Relaxed structures: AlGa3As4

The Al and Ga atoms of AlGa3As4 were arranged in different patterns on the sites that they share. All patterns used one cell of 16 atoms with 8 of these sites, and the atoms and the lattice relaxed.

AlGa3As4 (P1), Cm order with 42% unlike pairs, relaxed in LDA (GPAW):
16
Lattice="-1.9847 -3.4371 -6.5429 1.9847 3.4389 -6.5439 3.9715 -6.8772 0.001" pbc="T T T"
As 3.972 -4.58 -10.638
As 1.986 -1.147 -10.644
Ga 1.986 -5.732 -9.816
Ga 0 -2.287 -9.807
As 1.986 -5.727 -7.368
As 0 -2.295 -7.362
As 3.97 -2.295 -7.362
As 1.985 1.15 -7.369
Ga 1.986 -8.019 -6.543
Al 0.001 -4.589 -6.548
Al 3.971 -4.589 -6.548
Ga 1.985 -1.142 -6.544
As 3.972 -4.587 -4.1
As 1.986 -1.142 -4.095
Ga 1.986 -5.726 -3.263
Ga 0.001 -2.294 -3.273

AlGa3As4 (Cm), Cm order with 46% unlike pairs, relaxed in LDA (GPAW):
{"group": "Cm", "cell": {"a": 13.088, "b": 7.94, "c": 9.492, "beta": 133.58}, "sites": [["Al", "2a", 0.0837, 0, 0.1671], ["Al", "2a", 0.1667, 0.5, 0.8342], ["As", "2a", 0.3961, 0, 0.1672], ["As", "2a", 0.3966, 0.5, 0.1666], ["As", "2a", 0.4797, 0, 0.8338], ["As", "2a", 0.4799, 0.5, 0.8339], ["As", "4b", 0.1464, 0.2507, 0.6672], ["As", "4b", 0.2295, 0.2499, 0.3335], ["Ga", "2a", 0.0831, 0.5, 0.1673], ["Ga", "2a", 0.1665, 0, 0.8329], ["Ga", "4b", 0.3331, 0.2501, 0.6667], ["Ga", "4b", 0.4167, 0.2506, 0.334]]}

AlGa3As4 (Pm), relaxed in LDA (GPAW):
{"group": "Pm", "cell": {"a": 6.544, "b": 3.971, "c": 6.876, "beta": 90.02}, "sites": [["Al", "1b", 0.9987, 0.5, 0.8331], ["As", "1a", 0.3733, 0, 0.3339], ["As", "1a", 0.8737, 0, 0.6674], ["As", "1b", 0.3726, 0.5, 0.8337], ["As", "1b", 0.8735, 0.5, 0.1665], ["Ga", "1a", 0.5, 0, 0.6671], ["Ga", "1a", 0.9989, 0, 0.3339], ["Ga", "1b", 0.4996, 0.5, 0.1672]]}

AlGa3As4 (Cc), relaxed in LDA (GPAW):
{"group": "Cc", "cell": {"a": 7.939, "b": 13.755, "c": 7.653, "beta": 121.24}, "sites": [["Al", "4a", 0.1235, 0.2916, 0.4994], ["As", "4a", 0.061, 0.0417, 0.8737], ["As", "4a", 0.061, 0.458, 0.3728], ["As", "4a", 0.3107, 0.2085, 0.3736], ["As", "4a", 0.311, 0.2917, 0.8728], ["Ga", "4a", 0.1244, 0.2085, 0.9997], ["Ga", "4a", 0.3738, 0.4583, 0.9998], ["Ga", "4a", 0.3741, 0.0416, 0.4985]]}
